Relaxed structures: ScAlN2

Superlattices of ScAlN2 and ScGaN2 were built with (0001) interfaces. Each has n planes of Al and then n of Ga, and n was varied. Each stands free: its atoms and lattice relaxed, so the two kinds of layer share one in-plane lattice. The two pure crystals are given unstrained, in the same structure.

Sc2AlGaN4 (P3m1), 2 + 2 superlattice, relaxed in PBEsol (VASP):
{"group": "P3m1", "cell": {"a": 3.342, "c": 20.718}, "sites": [["Al", "1a", 0, 0, 0.7519], ["Al", "1a", 0, 0, 0.9982], ["Ga", "1a", 0, 0, 0.2482], ["Ga", "1a", 0, 0, 0.5018], ["N", "1a", 0, 0, 0.0888], ["N", "1a", 0, 0, 0.3423], ["N", "1a", 0, 0, 0.596], ["N", "1a", 0, 0, 0.8425], ["N", "1b", "1/3", "2/3", 0.2221], ["N", "1b", "1/3", "2/3", 0.4758], ["N", "1b", "1/3", "2/3", 0.7288], ["N", "1b", "1/3", "2/3", 0.9751], ["Sc", "1b", "1/3", "2/3", 0.1186], ["Sc", "1b", "1/3", "2/3", 0.3723], ["Sc", "1b", "1/3", "2/3", 0.6255], ["Sc", "1b", "1/3", "2/3", 0.8719]]}

Sc2AlGaN4 (P3m1), 3 + 3 superlattice, relaxed in PBEsol (VASP):
{"group": "P3m1", "cell": {"a": 3.342, "c": 31.068}, "sites": [["Al", "1a", 0, 0, 0.6691], ["Al", "1a", 0, 0, 0.8334], ["Al", "1a", 0, 0, 0.9976], ["Ga", "1a", 0, 0, 0.1643], ["Ga", "1a", 0, 0, 0.3334], ["Ga", "1a", 0, 0, 0.5024], ["N", "1a", 0, 0, 0.058], ["N", "1a", 0, 0, 0.227], ["N", "1a", 0, 0, 0.3961], ["N", "1a", 0, 0, 0.5652], ["N", "1a", 0, 0, 0.7296], ["N", "1a", 0, 0, 0.8938], ["N", "1b", "1/3", "2/3", 0.1469], ["N", "1b", "1/3", "2/3", 0.316], ["N", "1b", "1/3", "2/3", 0.4851], ["N", "1b", "1/3", "2/3", 0.6537], ["N", "1b", "1/3", "2/3", 0.818], ["N", "1b", "1/3", "2/3", 0.9822], ["Sc", "1b", "1/3", "2/3", 0.0778], ["Sc", "1b", "1/3", "2/3", 0.247], ["Sc", "1b", "1/3", "2/3", 0.4161], ["Sc", "1b", "1/3", "2/3", 0.5849], ["Sc", "1b", "1/3", "2/3", 0.7491], ["Sc", "1b", "1/3", "2/3", 0.9133]]}
